Relaxed structures: Mg3Sb2

Biaxial strain was applied to Mg3Sb2 in the (0001) plane. Positive strain is tensile. The atoms and the rest of the lattice relaxed, so that the only stress is the imposed one.

Mg3Sb2 (P-3m1), relaxed in r2SCAN (VASP):
{"group": "P-3m1", "cell": {"a": 4.568, "c": 7.241}, "sites": [["Mg", "1a", 0, 0, 0], ["Mg", "2d", "1/3", "2/3", 0.3666], ["Sb", "2d", "1/3", "2/3", 0.7716]]}

Mg3Sb2 (P-3m1), relaxed in LAK (VASP):
{"group": "P-3m1", "cell": {"a": 4.604, "c": 7.315}, "sites": [["Mg", "1a", 0, 0, 0], ["Mg", "2d", "1/3", "2/3", 0.3697], ["Sb", "2d", "1/3", "2/3", 0.7718]]}

Mg3Sb2 (P-3m1), relaxed in PBE (SIESTA):
{"group": "P-3m1", "cell": {"a": 4.626, "c": 7.287}, "sites": [["Mg", "1a", 0, 0, 0], ["Mg", "2d", "1/3", "2/3", 0.3673], ["Sb", "2d", "1/3", "2/3", 0.7752]]}

Mg3Sb2 (P-3m1), -3% biaxial strain in the (0001) plane, relaxed in r2SCAN (VASP):
{"group": "P-3m1", "cell": {"a": 4.431, "c": 7.351}, "sites": [["Mg", "1a", 0, 0, 0], ["Mg", "2d", "1/3", "2/3", 0.3713], ["Sb", "2d", "1/3", "2/3", 0.7731]]}

Mg3Sb2 (P-3m1), -3% biaxial strain in the (0001) plane, relaxed in PBEsol (VASP):
{"group": "P-3m1", "cell": {"a": 4.42, "c": 7.302}, "sites": [["Mg", "1a", 0, 0, 0], ["Mg", "2d", "1/3", "2/3", 0.3724], ["Sb", "2d", "1/3", "2/3", 0.7773]]}

Mg3Sb2 (P-3m1), -3% biaxial strain in the (0001) plane, relaxed in LAK (VASP):
{"group": "P-3m1", "cell": {"a": 4.466, "c": 7.412}, "sites": [["Mg", "1a", 0, 0, 0], ["Mg", "2d", "1/3", "2/3", 0.3739], ["Sb", "2d", "1/3", "2/3", 0.7733]]}

Mg3Sb2 (P-3m1), -3% biaxial strain in the (0001) plane, relaxed in PBE (SIESTA):
{"group": "P-3m1", "cell": {"a": 4.487, "c": 7.416}, "sites": [["Mg", "1a", 0, 0, 0], ["Mg", "2d", "1/3", "2/3", 0.3724], ["Sb", "2d", "1/3", "2/3", 0.7761]]}

Mg3Sb2 (P-3m1), -1.5% biaxial strain in the (0001) plane, relaxed in r2SCAN (VASP):
{"group": "P-3m1", "cell": {"a": 4.499, "c": 7.296}, "sites": [["Mg", "1a", 0, 0, 0], ["Mg", "2d", "1/3", "2/3", 0.369], ["Sb", "2d", "1/3", "2/3", 0.7723]]}

Mg3Sb2 (P-3m1), -1.5% biaxial strain in the (0001) plane, relaxed in PBEsol (VASP):
{"group": "P-3m1", "cell": {"a": 4.489, "c": 7.239}, "sites": [["Mg", "1a", 0, 0, 0], ["Mg", "2d", "1/3", "2/3", 0.3699], ["Sb", "2d", "1/3", "2/3", 0.7768]]}

Mg3Sb2 (P-3m1), -1.5% biaxial strain in the (0001) plane, relaxed in LAK (VASP):
{"group": "P-3m1", "cell": {"a": 4.535, "c": 7.363}, "sites": [["Mg", "1a", 0, 0, 0], ["Mg", "2d", "1/3", "2/3", 0.3718], ["Sb", "2d", "1/3", "2/3", 0.7725]]}

Mg3Sb2 (P-3m1), -1.5% biaxial strain in the (0001) plane, relaxed in PBE (SIESTA):
{"group": "P-3m1", "cell": {"a": 4.557, "c": 7.352}, "sites": [["Mg", "1a", 0, 0, 0], ["Mg", "2d", "1/3", "2/3", 0.3699], ["Sb", "2d", "1/3", "2/3", 0.7755]]}

Mg3Sb2 (P-3m1), +1.5% biaxial strain in the (0001) plane, relaxed in r2SCAN (VASP):
{"group": "P-3m1", "cell": {"a": 4.636, "c": 7.186}, "sites": [["Mg", "1a", 0, 0, 0], ["Mg", "2d", "1/3", "2/3", 0.3642], ["Sb", "2d", "1/3", "2/3", 0.7709]]}

Mg3Sb2 (P-3m1), +1.5% biaxial strain in the (0001) plane, relaxed in PBEsol (VASP):
{"group": "P-3m1", "cell": {"a": 4.626, "c": 7.112}, "sites": [["Mg", "1a", 0, 0, 0], ["Mg", "2d", "1/3", "2/3", 0.3647], ["Sb", "2d", "1/3", "2/3", 0.7758]]}

Mg3Sb2 (P-3m1), +1.5% biaxial strain in the (0001) plane, relaxed in LAK (VASP):
{"group": "P-3m1", "cell": {"a": 4.673, "c": 7.267}, "sites": [["Mg", "1a", 0, 0, 0], ["Mg", "2d", "1/3", "2/3", 0.3677], ["Sb", "2d", "1/3", "2/3", 0.771]]}

Mg3Sb2 (P-3m1), +1.5% biaxial strain in the (0001) plane, relaxed in PBE (SIESTA):
{"group": "P-3m1", "cell": {"a": 4.695, "c": 7.227}, "sites": [["Mg", "1a", 0, 0, 0], ["Mg", "2d", "1/3", "2/3", 0.3656], ["Sb", "2d", "1/3", "2/3", 0.775]]}

Mg3Sb2 (P-3m1), +3% biaxial strain in the (0001) plane, relaxed in r2SCAN (VASP):
{"group": "P-3m1", "cell": {"a": 4.705, "c": 7.13}, "sites": [["Mg", "1a", 0, 0, 0], ["Mg", "2d", "1/3", "2/3", 0.3618], ["Sb", "2d", "1/3", "2/3", 0.7703]]}

Mg3Sb2 (P-3m1), +3% biaxial strain in the (0001) plane, relaxed in PBEsol (VASP):
{"group": "P-3m1", "cell": {"a": 4.694, "c": 7.029}, "sites": [["Mg", "1a", 0, 0, 0], ["Mg", "2d", "1/3", "2/3", 0.3611], ["Sb", "2d", "1/3", "2/3", 0.7758]]}

Mg3Sb2 (P-3m1), +3% biaxial strain in the (0001) plane, relaxed in LAK (VASP):
{"group": "P-3m1", "cell": {"a": 4.742, "c": 7.218}, "sites": [["Mg", "1a", 0, 0, 0], ["Mg", "2d", "1/3", "2/3", 0.3654], ["Sb", "2d", "1/3", "2/3", 0.7703]]}

Mg3Sb2 (P-3m1), +3% biaxial strain in the (0001) plane, relaxed in PBE (SIESTA):
{"group": "P-3m1", "cell": {"a": 4.765, "c": 7.149}, "sites": [["Mg", "1a", 0, 0, 0], ["Mg", "2d", "1/3", "2/3", 0.3623], ["Sb", "2d", "1/3", "2/3", 0.7749]]}

Mg3Sb2 (P-3m1), +3% biaxial strain in the (0001) plane, other dimensions held, relaxed in r2SCAN (VASP):
{"group": "P-3m1", "cell": {"a": 4.705, "c": 7.241}, "sites": [["Mg", "1a", 0, 0, 0], ["Mg", "2d", "1/3", "2/3", 0.3633], ["Sb", "2d", "1/3", "2/3", 0.7691]]}

Mg3Sb2 (P-3m1), +3% biaxial strain in the (0001) plane, other dimensions held, relaxed in PBEsol (VASP):
{"group": "P-3m1", "cell": {"a": 4.694, "c": 7.177}, "sites": [["Mg", "1a", 0, 0, 0], ["Mg", "2d", "1/3", "2/3", 0.3636], ["Sb", "2d", "1/3", "2/3", 0.7739]]}

Mg3Sb2 (P-3m1), +3% biaxial strain in the (0001) plane, other dimensions held, relaxed in LAK (VASP):
{"group": "P-3m1", "cell": {"a": 4.742, "c": 7.315}, "sites": [["Mg", "1a", 0, 0, 0], ["Mg", "2d", "1/3", "2/3", 0.3668], ["Sb", "2d", "1/3", "2/3", 0.7692]]}

Mg3Sb2 (P-3m1), +3% biaxial strain in the (0001) plane, other dimensions held, relaxed in PBE (SIESTA):
{"group": "P-3m1", "cell": {"a": 4.765, "c": 7.288}, "sites": [["Mg", "1a", 0, 0, 0], ["Mg", "2d", "1/3", "2/3", 0.3649], ["Sb", "2d", "1/3", "2/3", 0.7732]]}
